Relaxed structures: PbCd4Se5

In PbCd4Se5, every Cd atom was replaced by Mg or Zn. Each began in the structure of PbCd4Se5, and the atoms and the lattice relaxed within its symmetry.

PbCd4Se5 (Imm2), relaxed in r2SCAN (our DFT code):
{"group": "Imm2", "cell": {"a": 4.37, "b": 22.674, "c": 6.207}, "sites": [["Cd", "4d", 0, 0.2063, 0.0076], ["Cd", "4d", 0, 0.3932, 0.9991], ["Pb", "2a", 0, 0, 0.0017], ["Se", "2b", 0, 0.5, 0.1933], ["Se", "4d", 0, 0.1117, 0.2586], ["Se", "4d", 0, 0.3005, 0.2621]]}

PbCd4Se5 (Imm2), relaxed in LDA (CP2K):
{"group": "Imm2", "cell": {"a": 4.296, "b": 22.305, "c": 6.096}, "sites": [["Cd", "4d", 0, 0.2062, 0.0072], ["Cd", "4d", 0, 0.3939, 0.9995], ["Pb", "2a", 0, 0, 0.003], ["Se", "2b", 0, 0.5, 0.1984], ["Se", "4d", 0, 0.1108, 0.2564], ["Se", "4d", 0, 0.3006, 0.2612]]}

PbMg4Se5 (Imm2), relaxed in r2SCAN (our DFT code):
{"group": "Imm2", "cell": {"a": 4.253, "b": 22.182, "c": 6.041}, "sites": [["Mg", "4d", 0, 0.2066, 0.9936], ["Mg", "4d", 0, 0.3918, 0.0002], ["Pb", "2a", 0, 0, 0.9946], ["Se", "2b", 0, 0.5, 0.8227], ["Se", "4d", 0, 0.1151, 0.7357], ["Se", "4d", 0, 0.3001, 0.7369]]}

PbMg4Se5 (Imm2), relaxed in LDA (CP2K):
{"group": "Imm2", "cell": {"a": 4.214, "b": 22.037, "c": 5.982}, "sites": [["Mg", "4d", 0, 0.2062, 0.9939], ["Mg", "4d", 0, 0.3924, 0.9994], ["Pb", "2a", 0, 0, 0.9939], ["Se", "2b", 0, 0.5, 0.8134], ["Se", "4d", 0, 0.1134, 0.7395], ["Se", "4d", 0, 0.3001, 0.7386]]}

PbZn4Se5 (Imm2), relaxed in r2SCAN (our DFT code):
{"group": "Imm2", "cell": {"a": 4.062, "b": 21.581, "c": 5.782}, "sites": [["Pb", "2a", 0, 0, 0.9949], ["Se", "2b", 0, 0.5, 0.846], ["Se", "4d", 0, 0.1195, 0.7321], ["Se", "4d", 0, 0.3001, 0.732], ["Zn", "4d", 0, 0.2091, 0.9894], ["Zn", "4d", 0, 0.389, 0.0011]]}

PbZn4Se5 (Imm2), relaxed in PBEsol (our DFT code):
{"group": "Imm2", "cell": {"a": 4.039, "b": 21.415, "c": 5.746}, "sites": [["Pb", "2a", 0, 0, 0.994], ["Se", "2b", 0, 0.5, 0.846], ["Se", "4d", 0, 0.1193, 0.7324], ["Se", "4d", 0, 0.3002, 0.7321], ["Zn", "4d", 0, 0.2092, 0.99], ["Zn", "4d", 0, 0.3894, 0.0005]]}

PbZn4Se5 (Imm2), relaxed in LDA (CP2K):
{"group": "Imm2", "cell": {"a": 3.997, "b": 21.266, "c": 5.679}, "sites": [["Pb", "2a", 0, 0, 0.9925], ["Se", "2b", 0, 0.5, 0.8413], ["Se", "4d", 0, 0.119, 0.734], ["Se", "4d", 0, 0.3002, 0.7334], ["Zn", "4d", 0, 0.2092, 0.9909], ["Zn", "4d", 0, 0.3898, 0.9999]]}

PbMg4Se5 (Imm2), held on the lattice of PbCd4Se5, relaxed in r2SCAN (our DFT code):
{"group": "Imm2", "cell": {"a": 4.371, "b": 22.668, "c": 6.208}, "sites": [["Mg", "4d", 0, 0.2057, 0.9928], ["Mg", "4d", 0, 0.3914, 0.0016], ["Pb", "2a", 0, 0, 0.9997], ["Se", "2b", 0, 0.5, 0.8182], ["Se", "4d", 0, 0.1145, 0.7345], ["Se", "4d", 0, 0.2997, 0.7373]]}

PbMg4Se5 (Imm2), held on the lattice of PbCd4Se5, relaxed in PBEsol (our DFT code):
{"group": "Imm2", "cell": {"a": 4.336, "b": 22.443, "c": 6.161}, "sites": [["Mg", "4d", 0, 0.2058, 0.9933], ["Mg", "4d", 0, 0.3919, 0.0011], ["Pb", "2a", 0, 0, 0.9986], ["Se", "2b", 0, 0.5, 0.8162], ["Se", "4d", 0, 0.1137, 0.7359], ["Se", "4d", 0, 0.2998, 0.7373]]}

PbMg4Se5 (Imm2), held on the lattice of PbCd4Se5, relaxed in LDA (CP2K):
{"group": "Imm2", "cell": {"a": 4.296, "b": 22.304, "c": 6.097}, "sites": [["Mg", "4d", 0, 0.2061, 0.9939], ["Mg", "4d", 0, 0.3924, 0.0009], ["Pb", "2a", 0, 0, 0.9968], ["Se", "2b", 0, 0.5, 0.8096], ["Se", "4d", 0, 0.113, 0.7387], ["Se", "4d", 0, 0.2999, 0.7383]]}
